Orthorhombic LaTiNSe2 from first principles

This crystal was built from LaTiNO2 (Imma) by relaxing it anew from a structure of space group I212121, then replacing O by Se.

The geometry is from PBEsol (Quantum ESPRESSO, 40 Ry cutoff) under symmetry constraints. Single-point runs followed with vdW-DF-cx+U (VASP; U = 3 eV on Ti d). Values from the machine-learned potential MACE-MPA-0 follow a separate relaxation.

Computing times, on virtual CPUs of a shared server
Method | k-points | One run
PBEsol (Quantum ESPRESSO) | 8×8×8 | 4.3 min on 8 CPUs
r2SCAN (VASP) | 8×8×8 | not given
MACE-MPA-0 | n/a | under 1 s on 1 CPU
One run is the wall time to compute the 10-atom cell from scratch, at fixed geometry with those k-points, plus any analysis of its bands, orbitals and charges, which differs between methods.

A machine-learned potential finds that this structure, once disturbed, distorts and gains at least 73 meV per atom. The density of states is a broadened average over interpolated bands, and can be 20% or more from the value at the Fermi level itself. The orbitals' densities at the program's own Fermi level add up to more than the PBEsol density of states. Two such values in three are over 10% too low, and some by half.

Orthorhombic, I212121 (No. 24), with a = 6.197 Å, b = 6.377 Å, c = 9.796 Å
N 4c (0, 1/4, 0.448)
Se 4a (0.666, 0, 1/4), 4c (0, 1/4, 0.033)
Ti 4b (1/4, 0.587, 0)
La 4a (0.187, 0, 1/4)

At 0 K, MACE-MPA-0 finds it unstable, with imaginary vibration in a supercell of 80 atoms (down to 74i cm⁻¹).

Property | PBEsol | vdW-DF-cx+U | MACE-MPA-0
Formation energy (eV/atom) | −1.462 | n/a | −1.453
Volume per atom (Å³) | 19.36 | n/a | 20.14
Bulk modulus (GPa) | n/a | n/a | 81
Density of states at E_F (states/eV per atom) | 0.24 | 0.17 | n/a

It has no band gap in PBEsol, and the states at the Fermi level are mainly Ti d and Se p.